Relaxed structures: AuIn2

In AuIn2, a fraction x of the In atoms was replaced by Pd. Every composition used one cell of 12 atoms with 8 of these sites, and the atoms and the lattice relaxed.

AuIn2 (Fm-3m), relaxed in rev-vdW-DF2 (VASP):
{"group": "Fm-3m", "cell": {"a": 6.634}, "sites": [["Au", "4a", 0, 0, 0], ["In", "8c", 0.25, 0.25, 0.25]]}

AuIn2 (Fm-3m), relaxed in rSCAN (VASP):
{"group": "Fm-3m", "cell": {"a": 6.592}, "sites": [["Au", "4a", 0, 0, 0], ["In", "8c", 0.25, 0.25, 0.25]]}

Au4In7Pd (P-43m), relaxed in PBEsol (our DFT code):
{"group": "P-43m", "cell": {"a": 6.458}, "sites": [["Au", "4e", 0.2484, 0.2484, 0.2484], ["In", "1b", 0.5, 0.5, 0.5], ["In", "3c", 0, 0.5, 0.5], ["In", "3d", 0, 0, 0.5], ["Pd", "1a", 0, 0, 0]]}

Au4In7Pd (P-43m), relaxed in rSCAN (VASP):
{"group": "P-43m", "cell": {"a": 6.506}, "sites": [["Au", "4e", 0.2491, 0.2491, 0.2491], ["In", "1b", 0.5, 0.5, 0.5], ["In", "3c", 0, 0.5, 0.5], ["In", "3d", 0, 0, 0.5], ["Pd", "1a", 0, 0, 0]]}

Au4In7Pd (P-43m), relaxed in OFR2 (VASP):
{"group": "P-43m", "cell": {"a": 6.455}, "sites": [["Au", "4e", 0.2489, 0.2489, 0.2489], ["In", "1b", 0.5, 0.5, 0.5], ["In", "3c", 0, 0.5, 0.5], ["In", "3d", 0, 0, 0.5], ["Pd", "1a", 0, 0, 0]]}

Au4In7Pd (P-43m), relaxed in HSE06 (our DFT code):
{"group": "P-43m", "cell": {"a": 6.512}, "sites": [["Au", "4e", 0.2502, 0.2502, 0.2502], ["In", "1b", 0.5, 0.5, 0.5], ["In", "3c", 0, 0.5, 0.5], ["In", "3d", 0, 0, 0.5], ["Pd", "1a", 0, 0, 0]]}

AuInPd (F-43m), relaxed in r2SCAN (our DFT code):
{"group": "F-43m", "cell": {"a": 6.295}, "sites": [["Au", "4a", 0, 0, 0], ["In", "4c", 0.25, 0.25, 0.25], ["Pd", "4d", 0.25, 0.25, 0.75]]}

AuInPd (F-43m), relaxed in rev-vdW-DF2 (VASP):
{"group": "F-43m", "cell": {"a": 6.311}, "sites": [["Au", "4a", 0, 0, 0], ["In", "4c", 0.25, 0.25, 0.25], ["Pd", "4d", 0.25, 0.25, 0.75]]}

AuInPd (F-43m), relaxed in rSCAN (VASP):
{"group": "F-43m", "cell": {"a": 6.301}, "sites": [["Au", "4a", 0, 0, 0], ["In", "4c", 0.25, 0.25, 0.25], ["Pd", "4d", 0.25, 0.25, 0.75]]}

AuInPd (F-43m), relaxed in OFR2 (VASP):
{"group": "F-43m", "cell": {"a": 6.254}, "sites": [["Au", "4a", 0, 0, 0], ["In", "4c", 0.25, 0.25, 0.25], ["Pd", "4d", 0.25, 0.25, 0.75]]}

AuInPd (F-43m), relaxed in HSE06 (our DFT code):
{"group": "F-43m", "cell": {"a": 6.313}, "sites": [["Au", "4a", 0, 0, 0], ["In", "4c", 0.25, 0.25, 0.25], ["Pd", "4d", 0.25, 0.25, 0.75]]}

AuInPd (F-43m), relaxed in HSE12 (our DFT code):
{"group": "F-43m", "cell": {"a": 6.309}, "sites": [["Au", "4a", 0, 0, 0], ["In", "4c", 0.25, 0.25, 0.25], ["Pd", "4d", 0.25, 0.25, 0.75]]}

Au4InPd7 (P-43m), unstable to distortion according to a learned potential, relaxed in PBEsol (our DFT code):
{"group": "P-43m", "cell": {"a": 6.097}, "sites": [["Au", "4e", 0.2518, 0.2518, 0.7482], ["In", "1a", 0, 0, 0], ["Pd", "1b", 0.5, 0.5, 0.5], ["Pd", "3c", 0, 0.5, 0.5], ["Pd", "3d", 0, 0, 0.5]]}

Au4InPd7 (P-43m), unstable to distortion according to a learned potential, relaxed in rSCAN (VASP):
{"group": "P-43m", "cell": {"a": 6.156}, "sites": [["Au", "4e", 0.2514, 0.2514, 0.7486], ["In", "1a", 0, 0, 0], ["Pd", "1b", 0.5, 0.5, 0.5], ["Pd", "3c", 0, 0.5, 0.5], ["Pd", "3d", 0, 0, 0.5]]}

Au4InPd7 (P-43m), unstable to distortion according to a learned potential, relaxed in OFR2 (VASP):
{"group": "P-43m", "cell": {"a": 6.107}, "sites": [["Au", "4e", 0.2517, 0.2517, 0.7483], ["In", "1a", 0, 0, 0], ["Pd", "1b", 0.5, 0.5, 0.5], ["Pd", "3c", 0, 0.5, 0.5], ["Pd", "3d", 0, 0, 0.5]]}

Au4InPd7 (P-43m), unstable to distortion according to a learned potential, relaxed in HSE06 (our DFT code):
{"group": "P-43m", "cell": {"a": 6.168}, "sites": [["Au", "4e", 0.2509, 0.2509, 0.7491], ["In", "1a", 0, 0, 0], ["Pd", "1b", 0.5, 0.5, 0.5], ["Pd", "3c", 0, 0.5, 0.5], ["Pd", "3d", 0, 0, 0.5]]}

AuPd2 (Fm-3m), relaxed in r2SCAN (our DFT code):
{"group": "Fm-3m", "cell": {"a": 6.115}, "sites": [["Au", "4a", 0, 0, 0], ["Pd", "8c", 0.25, 0.25, 0.25]]}

AuPd2 (Fm-3m), relaxed in PBEsol (our DFT code):
{"group": "Fm-3m", "cell": {"a": 6.06}, "sites": [["Au", "4a", 0, 0, 0], ["Pd", "8c", 0.25, 0.25, 0.25]]}

AuPd2 (Fm-3m), relaxed in rev-vdW-DF2 (VASP):
{"group": "Fm-3m", "cell": {"a": 6.119}, "sites": [["Au", "4a", 0, 0, 0], ["Pd", "8c", 0.25, 0.25, 0.25]]}

AuPd2 (Fm-3m), relaxed in rSCAN (VASP):
{"group": "Fm-3m", "cell": {"a": 6.12}, "sites": [["Au", "4a", 0, 0, 0], ["Pd", "8c", 0.25, 0.25, 0.25]]}

AuPd2 (Fm-3m), relaxed in OFR2 (VASP):
{"group": "Fm-3m", "cell": {"a": 6.071}, "sites": [["Au", "4a", 0, 0, 0], ["Pd", "8c", 0.25, 0.25, 0.25]]}

AuPd2 (Fm-3m), relaxed in HSE06 (our DFT code):
{"group": "Fm-3m", "cell": {"a": 6.141}, "sites": [["Au", "4a", 0, 0, 0], ["Pd", "8c", 0.25, 0.25, 0.25]]}

AuPd2 (Fm-3m), relaxed in HSE12 (our DFT code):
{"group": "Fm-3m", "cell": {"a": 6.147}, "sites": [["Au", "4a", 0, 0, 0], ["Pd", "8c", 0.25, 0.25, 0.25]]}
